Relaxed structures: Ge6SeTe5

One point defect at a time was put into Ge6SeTe5: Ge vacancy (site 2 of 6); Te vacancy (site 1 of 5); Ge-on-Te antisite (site 3 of 5). The perfect cell has 36 atoms. Its lattice was held, and the atoms relaxed.

Ge6SeTe5 (Cm), relaxed in PBEsol (GPAW):
{"group": "Cm", "cell": {"a": 7.325, "b": 4.119, "c": 20.196, "beta": 90.98}, "sites": [["Ge", "2a", 0.1628, 0.5, 0.6755], ["Ge", "2a", 0.1659, 0.5, 0.1651], ["Ge", "2a", 0.3273, 0, 0.8243], ["Ge", "2a", 0.3328, 0, 0.335], ["Ge", "2a", 0.498, 0.5, 0.9951], ["Ge", "2a", 0.4986, 0.5, 0.505], ["Se", "2a", 0.0359, 0, 0.7459], ["Te", "2a", 0.0295, 0, 0.2466], ["Te", "2a", 0.1958, 0.5, 0.9067], ["Te", "2a", 0.196, 0.5, 0.4165], ["Te", "2a", 0.3625, 0, 0.0768], ["Te", "2a", 0.3628, 0, 0.5865]]}

A neutral Ge vacancy (site 2 of 6) in Ge6SeTe5 (Cm), 36-atom cell, relaxed in r2SCAN (VASP):
35
Lattice="3.8713 -6.2237 -0.0057 -3.8713 -6.2237 0.0057 0.9766 0 -20.3921" pbc="T T T"
Ge 1.142 -8.261 -20.377
Ge 1.142 -4.187 -20.377
Te 3.221 -8.309 -18.468
Te -0.692 -6.224 -18.498
Te 3.221 -4.139 -18.468
Ge -1.64 -8.271 -16.884
Ge 2.204 -6.224 -16.893
Ge -1.64 -4.176 -16.884
Se 0.315 -8.284 -15.178
Se 4.166 -6.224 -15.189
Se 0.315 -4.163 -15.178
Ge -0.589 -10.358 -13.76
Ge -0.603 -6.224 -13.755
Ge -0.589 -2.089 -13.76
Te 1.515 -10.356 -11.932
Te 1.508 -6.224 -11.935
Te 1.515 -2.091 -11.932
Ge 0.504 -8.265 -10.259
Ge 0.504 -4.182 -10.259
Ge -3.286 -6.224 -10.249
Te 2.667 -8.272 -8.483
Te 2.667 -4.176 -8.483
Te -1.199 -6.224 -8.442
Ge 1.711 -6.224 -6.824
Ge -2.169 -8.412 -6.707
Ge -2.169 -4.036 -6.707
Te 3.895 -6.224 -5.051
Te 0.007 -8.337 -5.008
Te 0.007 -4.111 -5.008
Ge -0.956 -10.368 -3.455
Ge -0.956 -2.079 -3.455
Te 1.118 -10.367 -1.567
Te 1.118 -2.081 -1.567
Te 1.165 -6.224 -1.541
Ge 3.83 -6.224 -0.078

A neutral Ge vacancy (site 2 of 6) in Ge6SeTe5 (Cm), 36-atom cell, relaxed in PBEsol (GPAW):
35
Lattice="3.6619 -6.1791 0.0509 -3.6619 -6.1791 -0.0509 0.6261 0 -20.1863" pbc="T T T"
Ge 0.689 -8.234 -20.163
Ge 0.689 -4.124 -20.163
Te -0.856 -6.179 -18.356
Te 2.828 -8.25 -18.294
Te 2.828 -4.108 -18.294
Ge -1.879 -8.21 -16.712
Ge 1.722 -6.179 -16.692
Ge -1.879 -4.148 -16.712
Se 0.213 -8.227 -15.066
Se 0.213 -4.131 -15.066
Se 3.857 -6.179 -15.021
Ge -0.794 -10.295 -13.635
Ge -0.806 -6.179 -13.621
Ge -0.794 -2.063 -13.635
Te 1.366 -10.282 -11.818
Te 1.368 -6.179 -11.815
Te 1.366 -2.076 -11.818
Ge -3.32 -6.179 -10.198
Ge 0.273 -8.21 -10.119
Ge 0.273 -4.148 -10.119
Te 2.495 -8.225 -8.364
Te -1.18 -6.179 -8.411
Te 2.495 -4.133 -8.364
Ge 1.437 -6.179 -6.673
Ge 1.391 -10.193 -6.608
Ge 1.391 -2.165 -6.608
Te -0.032 -8.232 -4.972
Te -0.032 -4.126 -4.972
Te 3.638 -6.179 -4.945
Ge -1.073 -10.281 -3.359
Ge -1.073 -2.077 -3.359
Te 1.091 -10.307 -1.569
Te 1.091 -6.179 -1.603
Te 1.091 -2.051 -1.569
Ge 3.524 -6.179 0.023

A neutral Te vacancy (site 1 of 5) in Ge6SeTe5 (Cm), 36-atom cell, relaxed in r2SCAN (VASP):
35
Lattice="3.8713 -6.2237 -0.0057 -3.8713 -6.2237 0.0057 0.9766 0 -20.3921" pbc="T T T"
Ge 1.111 -7.592 -20.26
Ge 1.111 -4.855 -20.26
Te -0.758 -6.224 -18.557
Te 3.146 -8.198 -18.497
Te 3.146 -4.249 -18.497
Ge 2.175 -10.225 -16.863
Ge 2.175 -2.223 -16.863
Ge 2.24 -6.224 -16.812
Se 0.325 -8.39 -15.24
Se 4.256 -6.224 -15.159
Se 0.325 -4.058 -15.24
Ge -0.532 -6.224 -13.825
Ge -0.531 -10.43 -13.747
Ge -0.531 -2.017 -13.747
Te 1.566 -6.224 -11.969
Te 1.597 -10.397 -11.938
Te 1.597 -2.051 -11.938
Ge 0.598 -8.31 -10.329
Ge -3.264 -6.224 -10.255
Ge 0.598 -4.137 -10.329
Te 2.711 -8.297 -8.501
Te 2.711 -4.151 -8.501
Te -1.146 -6.224 -8.389
Ge 1.688 -6.224 -6.967
Ge -2.207 -8.315 -6.759
Ge -2.207 -4.133 -6.759
Te 3.919 -6.224 -5.059
Te -0.106 -8.284 -4.93
Te -0.106 -4.163 -4.93
Ge -1.54 -6.224 -3.403
Ge -0.979 -10.314 -3.305
Ge -0.979 -2.133 -3.305
Te 1.174 -10.272 -1.575
Te 1.174 -2.176 -1.575
Ge -3.747 -6.224 -0.128

A neutral Te vacancy (site 1 of 5) in Ge6SeTe5 (Cm), 36-atom cell, relaxed in PBEsol (GPAW):
35
Lattice="3.6619 -6.1791 0.0509 -3.6619 -6.1791 -0.0509 0.6261 0 -20.1863" pbc="T T T"
Ge 4.247 -6.179 -20.066
Te 2.766 -8.204 -18.36
Te -0.903 -6.179 -18.36
Te 2.766 -4.154 -18.36
Ge 1.712 -10.209 -16.666
Ge 1.795 -6.179 -16.71
Ge 1.712 -2.149 -16.666
Se 0.159 -8.285 -15.115
Se 0.159 -4.073 -15.115
Se 3.918 -6.179 -15.036
Ge -0.759 -10.324 -13.664
Ge -0.803 -6.179 -13.686
Ge -0.759 -2.034 -13.664
Te 1.394 -10.299 -11.832
Te 1.373 -6.179 -11.822
Te 1.394 -2.059 -11.832
Ge 0.338 -8.24 -10.183
Ge -3.329 -6.179 -10.239
Ge 0.338 -4.118 -10.183
Te -1.156 -6.179 -8.381
Te 2.519 -8.244 -8.345
Te 2.519 -4.115 -8.345
Ge 1.429 -6.179 -6.759
Ge 1.431 -10.293 -6.674
Ge 1.431 -2.065 -6.674
Te -0.05 -8.217 -4.877
Te 3.668 -6.179 -4.883
Te -0.05 -4.141 -4.877
Ge -1.06 -10.233 -3.266
Ge -1.06 -2.125 -3.266
Ge -1.364 -6.179 -3.246
Te 1.093 -10.197 -1.452
Te 1.093 -2.161 -1.452
Ge 0.093 -7.706 -0.071
Ge 0.093 -4.652 -0.071

A neutral Ge-on-Te antisite (site 3 of 5) in Ge6SeTe5 (Cm), 36-atom cell, relaxed in r2SCAN (VASP):
36
Lattice="3.8713 -6.2237 -0.0057 -3.8713 -6.2237 0.0057 0.9766 0 -20.3921" pbc="T T T"
Ge 1.035 -8.289 -20.353
Ge 1.035 -4.158 -20.353
Ge -2.845 -6.224 -20.331
Te 3.153 -8.299 -18.488
Te -0.733 -6.224 -18.457
Te 3.153 -4.149 -18.488
Ge 2.189 -6.224 -16.854
Ge -1.695 -8.311 -16.82
Ge -1.695 -4.136 -16.82
Se 4.175 -6.224 -15.171
Se 0.286 -8.318 -15.128
Se 0.286 -4.13 -15.128
Ge -0.586 -10.387 -13.711
Ge -0.621 -6.224 -13.681
Ge -0.586 -2.061 -13.711
Te 1.533 -10.376 -11.866
Te 1.516 -6.224 -11.881
Te 1.533 -2.071 -11.866
Ge 0.513 -8.229 -10.195
Ge 0.513 -4.218 -10.195
Ge -3.034 -6.224 -10.122
Te 2.709 -8.293 -8.458
Ge -1.026 -6.224 -8.52
Te 2.709 -4.154 -8.458
Ge -1.94 -8.125 -7.056
Ge -1.94 -4.322 -7.056
Ge 1.612 -6.224 -6.889
Te -0.022 -8.306 -5.062
Te 3.841 -6.224 -5.053
Te -0.022 -4.142 -5.062
Ge -1.038 -10.398 -3.451
Ge -1.063 -6.224 -3.489
Ge -1.038 -2.05 -3.451
Te 1.055 -10.372 -1.567
Te 1.065 -6.224 -1.598
Te 1.055 -2.075 -1.567

A neutral Ge-on-Te antisite (site 3 of 5) in Ge6SeTe5 (Cm), 36-atom cell, relaxed in PBEsol (GPAW):
36
Lattice="3.6619 -6.1791 0.0509 -3.6619 -6.1791 -0.0509 0.6261 0 -20.1863" pbc="T T T"
Ge 0.604 -8.234 -20.116
Ge 4.254 -6.179 -20.06
Ge 0.604 -4.124 -20.116
Te 2.78 -8.234 -18.268
Te -0.884 -6.179 -18.312
Te 2.78 -4.124 -18.268
Ge -1.914 -8.245 -16.648
Ge 1.75 -6.179 -16.612
Ge -1.914 -4.113 -16.648
Se 0.184 -8.257 -15.023
Se 3.857 -6.179 -14.994
Se 0.184 -4.101 -15.023
Ge -0.784 -10.293 -13.579
Ge -0.784 -2.065 -13.579
Ge -0.829 -6.179 -13.528
Te 1.369 -10.277 -11.765
Te 1.386 -6.179 -11.781
Te 1.369 -2.081 -11.765
Ge 0.268 -8.109 -10.063
Ge -3.101 -6.179 -10.077
Ge 0.268 -4.249 -10.063
Ge -1.046 -6.179 -8.467
Te 2.514 -8.236 -8.36
Te 2.514 -4.123 -8.36
Ge -2.063 -8.069 -6.978
Ge -2.063 -4.289 -6.978
Ge 1.241 -6.179 -6.895
Te -0.035 -8.249 -5.017
Te 3.597 -6.179 -4.985
Te -0.035 -4.109 -5.017
Ge -1.169 -6.179 -3.464
Ge 2.541 -8.215 -3.369
Ge 2.541 -4.143 -3.369
Te 1.044 -6.179 -1.57
Te 1.049 -10.296 -1.546
Te 1.049 -2.062 -1.546
